Relaxed structures: YCu2BiO2Se2

Hydrostatic pressure was applied to YCu2BiO2Se2. The atoms and the lattice relaxed at each pressure.

YCu2BiO2Se2 (Cmm2), relaxed in r2SCAN (VASP):
{"group": "Cmm2", "cell": {"a": 5.515, "b": 16.505, "c": 8.871}, "sites": [["Bi", "2b", 0, 0.5, 0.996], ["Bi", "4e", 0, 0.3318, 0.2609], ["Cu", "4c", 0.25, 0.25, 0.6267], ["Cu", "8f", 0.2454, 0.4168, 0.6327], ["O", "4c", 0.25, 0.25, 0.1186], ["O", "8f", 0.2478, 0.0833, 0.13], ["Se", "2a", 0, 0, 0.8085], ["Se", "2b", 0, 0.5, 0.4526], ["Se", "4e", 0, 0.163, 0.4553], ["Se", "4e", 0, 0.3303, 0.8093], ["Y", "2a", 0, 0, 0.2645], ["Y", "4e", 0, 0.1653, 0.9922]]}

YCu2BiO2Se2 (Cmm2), at 5 GPa, relaxed in r2SCAN (VASP):
{"group": "Cmm2", "cell": {"a": 5.451, "b": 16.312, "c": 8.632}, "sites": [["Bi", "2b", 0, 0.5, 0.9932], ["Bi", "4e", 0, 0.3315, 0.2641], ["Cu", "4c", 0.25, 0.25, 0.6276], ["Cu", "8f", 0.2463, 0.4167, 0.6327], ["O", "4c", 0.25, 0.25, 0.1184], ["O", "8f", 0.2479, 0.0834, 0.1301], ["Se", "2a", 0, 0, 0.8104], ["Se", "2b", 0, 0.5, 0.4507], ["Se", "4e", 0, 0.1633, 0.4528], ["Se", "4e", 0, 0.3305, 0.8112], ["Y", "2a", 0, 0, 0.269], ["Y", "4e", 0, 0.1651, 0.9878]]}

YCu2BiO2Se2 (Cmm2), at 5 GPa, relaxed in PBEsol (GPAW):
{"group": "Cmm2", "cell": {"a": 5.416, "b": 16.208, "c": 8.479}, "sites": [["Bi", "2b", 0, 0.5, 0.0097], ["Bi", "4e", 0, 0.3315, 0.733], ["Cu", "4c", 0.25, 0.25, 0.3705], ["Cu", "8f", 0.2469, 0.4168, 0.3678], ["O", "4c", 0.25, 0.25, 0.8826], ["O", "8f", 0.2463, 0.0834, 0.8699], ["Se", "2a", 0, 0, 0.1875], ["Se", "2b", 0, 0.5, 0.5522], ["Se", "4e", 0, 0.164, 0.5496], ["Se", "4e", 0, 0.3311, 0.1863], ["Y", "2a", 0, 0, 0.7303], ["Y", "4e", 0, 0.1651, 0.0136]]}

YCu2BiO2Se2 (Cmm2), at 10 GPa, relaxed in r2SCAN (VASP):
{"group": "Cmm2", "cell": {"a": 5.4, "b": 16.159, "c": 8.438}, "sites": [["Bi", "2b", 0, 0.5, 0.0089], ["Bi", "4e", 0, 0.3314, 0.7332], ["Cu", "4c", 0.25, 0.25, 0.372], ["Cu", "8f", 0.2461, 0.4167, 0.3676], ["O", "4c", 0.25, 0.25, 0.8816], ["O", "8f", 0.2478, 0.0834, 0.8697], ["Se", "2a", 0, 0, 0.1884], ["Se", "2b", 0, 0.5, 0.5512], ["Se", "4e", 0, 0.1635, 0.5489], ["Se", "4e", 0, 0.3306, 0.1871], ["Y", "2a", 0, 0, 0.7274], ["Y", "4e", 0, 0.1649, 0.0156]]}

YCu2BiO2Se2 (Cmm2), at 10 GPa, relaxed in PBEsol (GPAW):
{"group": "Cmm2", "cell": {"a": 5.371, "b": 16.071, "c": 8.281}, "sites": [["Bi", "2a", 0, 0, 0.9883], ["Bi", "4e", 0, 0.1686, 0.2695], ["Cu", "4c", 0.25, 0.25, 0.6303], ["Cu", "8f", 0.2471, 0.0832, 0.632], ["O", "4c", 0.25, 0.25, 0.1171], ["O", "8f", 0.2462, 0.4166, 0.1303], ["Se", "2a", 0, 0, 0.4456], ["Se", "2b", 0, 0.5, 0.8143], ["Se", "4e", 0, 0.1687, 0.8156], ["Se", "4e", 0, 0.3359, 0.4484], ["Y", "2b", 0, 0.5, 0.2737], ["Y", "4e", 0, 0.335, 0.9827]]}

YCu2BiO2Se2 (Cmm2), at 15 GPa, relaxed in r2SCAN (VASP):
{"group": "Cmm2", "cell": {"a": 5.359, "b": 16.035, "c": 8.272}, "sites": [["Bi", "2a", 0, 0, 0.9891], ["Bi", "4e", 0, 0.1688, 0.2691], ["Cu", "4c", 0.25, 0.25, 0.6289], ["Cu", "8f", 0.2461, 0.0833, 0.6321], ["O", "4c", 0.25, 0.25, 0.1183], ["O", "8f", 0.2477, 0.4166, 0.1305], ["Se", "2a", 0, 0, 0.4471], ["Se", "2b", 0, 0.5, 0.8128], ["Se", "4e", 0, 0.1691, 0.8143], ["Se", "4e", 0, 0.3363, 0.4497], ["Y", "2b", 0, 0.5, 0.2757], ["Y", "4e", 0, 0.3351, 0.9815]]}

YCu2BiO2Se2 (Cmm2), at 15 GPa, relaxed in PBEsol (GPAW):
{"group": "Cmm2", "cell": {"a": 5.334, "b": 15.959, "c": 8.11}, "sites": [["Bi", "2a", 0, 0, 0.9865], ["Bi", "4e", 0, 0.1687, 0.2717], ["Cu", "4c", 0.25, 0.25, 0.6305], ["Cu", "8f", 0.2471, 0.0831, 0.6319], ["O", "4c", 0.25, 0.25, 0.1169], ["O", "8f", 0.2461, 0.4166, 0.1305], ["Se", "2a", 0, 0, 0.4438], ["Se", "2b", 0, 0.5, 0.8159], ["Se", "4e", 0, 0.1686, 0.8173], ["Se", "4e", 0, 0.3358, 0.4468], ["Y", "2b", 0, 0.5, 0.277], ["Y", "4e", 0, 0.3351, 0.9796]]}
